Orthorhombic Ag2Bi2SeSF4 from first principles

Ag2Bi2SeSF4 was modelled from AgBiSF2 (Cmcm) by replacing 50% of the S by Se in an ordered pattern.

HSE06: hybrid DFT (our DFT code), gave the structure
G0W0@r2SCAN: many-body GW (VASP), at the HSE06 geometry
r2SCAN: meta-GGA DFT (our DFT code), relaxed for itself

Computing times, on virtual CPUs of a shared AMD EPYC server
Method | k-points | One run
HSE06 (our DFT code) | 7×7×4 | 79 s on 6 CPUs
r2SCAN (our DFT code) | 7×7×4 | 1.8 min on 1 CPU
r2SCAN+D3(BJ) (GPAW) | 7×7×4 | not given
TASK (VASP) | 7×7×4 | not given
PBE0+SOC (our DFT code) | 4×4×2 | 4.9 min on 6 CPUs
G0W0@r2SCAN (VASP) | 4×4×2 | not given
evGW@r2SCAN (VASP) | 4×4×2 | not given
One run is the wall time to compute the 10-atom cell from scratch, at fixed geometry with those k-points, plus any analysis of its bands, orbitals and charges, which differs between methods. Semilocal runs correct the energies, forces and stresses of PBE0+SOC (our DFT code) for a coarse k-mesh, and a single run's time leaves them out.

The G0W0@r2SCAN gap is rough, as its basis and k-mesh aren't fully converged. Spin-orbit coupling is left out of the properties listed below, though the crystal holds Bi. The formation energy's elemental references include the S8 molecule.

data_Ag2Bi2SeSF4
_symmetry_space_group_name_H-M 'Amm2'
_symmetry_Int_Tables_number 38
_cell_length_a 7.225
_cell_length_b 3.9
_cell_length_c 15.083
_cell_angle_alpha 90
_cell_angle_beta 90
_cell_angle_gamma 90
loop_
_atom_site_label
_atom_site_fract_x
_atom_site_fract_y
_atom_site_fract_z
F1 0.3129 0 0.2999
F2 0.1874 0 0.6959
Se1 0 0 0.897
S1 0.5 0 0.1081
Ag1 0.2574 0 0.0037
Bi1 0 0 0.263
Bi2 0.5 0 0.733

Property | Method and value
Band gap (eV) | HSE06 gives 3.05, G0W0@r2SCAN gives 3.44, r2SCAN gives 2.34
Formation energy (eV/atom) | HSE06 gives −1.361, r2SCAN gives −1.429
Volume per atom (Å³) | HSE06 gives 21.25, r2SCAN gives 20.71
Harmonic-mean electron mass (m_e) | r2SCAN gives 0.576

In HSE06 the gap is indirect. evGW@r2SCAN tends to overestimate gaps. The self-consistent evGW@r2SCAN in the program VASP gives a band gap of 3.82 eV. Local-orbital LDA in the program CP2K disagrees on the harmonic-mean electron mass, giving 0.407 m_e. TASK in the program GPAW has no result, as it didn't converge within the allowed steps.

At 0 K, HSE06 finds a vibration that is very soft or unstable, though r2SCAN finds no imaginary vibration at the zone centre.